Crystal record: WAg5Zn4 (P4/mmm)

WAg5Zn4 was built from TaPd5Zn4 (P4/mmm) by replacing Pd by Ag, then replacing Ta by W.

How was it computed?
Our DFT code relaxed the cell in r2SCAN, with our DFT code's soft PAW datasets, plane waves to 500 eV, Gaussian smearing of 0.1 eV. A copy was also relaxed with PBEsol (our DFT code) and the machine-learned potential PET-OMat-S.

Computing times, on virtual CPUs of a shared AMD EPYC server
Method | k-points | One run
r2SCAN (our DFT code) | 11×11×2 | 89 s on 1 CPU
r2SCAN (VASP) | 11×11×2 | not given
PBEsol (our DFT code) | 11×11×2 | 50 s on 1 CPU
r2SCAN+rVV10 (our DFT code) | 11×11×2 | 49 s on 1 CPU
HSEsol (our DFT code) | 10×10×2 | 1.8 min on 6 CPUs
HSE06 (our DFT code) | 10×10×2 | 83 s on 6 CPUs
PET-OMat-S | n/a | under 1 s on 1 CPU
One run is the wall time to compute the 10-atom cell from scratch, at fixed geometry with those k-points, plus any analysis of its bands, orbitals and charges, which differs between methods.

The density of states is a broadened average over interpolated bands, and can be 20% or more from the value at the Fermi level itself.

What does the calculation predict?
Property | r2SCAN | PBEsol | PET-OMat-S
Formation energy (eV/atom) | 0.151 | 0.100 | 0.113
Volume per atom (Å³) | 15.63 | 15.28 | 16.22
Bulk modulus (GPa) | n/a | n/a | 99
Density of states at E_F (states/eV per atom) | 0.35 | 0.37 | n/a
Highest phonon at Γ (cm⁻¹) | n/a | 184 | 173

It has no band gap in r2SCAN. It has none in HSEsol or HSE06 either.

What is known of its stability?
At 0 K, PBEsol finds no imaginary vibration at the zone centre, though PET-OMat-S finds it unstable, with imaginary vibration in a supercell of 40 atoms (down to 49i cm⁻¹). In r2SCAN it is unstable against its elements.

Where are the atoms?
{"space_group": "P4/mmm (No. 123)", "abc_angstrom": [2.782, 2.782, 20.194], "angles": [90, 90, 90], "sites": [["Zn", "2g", 0, 0, 0.204], ["Zn", "2g", 0, 0, 0.4017], ["Ag", "1d", 0.5, 0.5, 0.5], ["Ag", "2h", 0.5, 0.5, 0.1071], ["Ag", "2h", 0.5, 0.5, 0.3031], ["W", "1a", 0, 0, 0]]}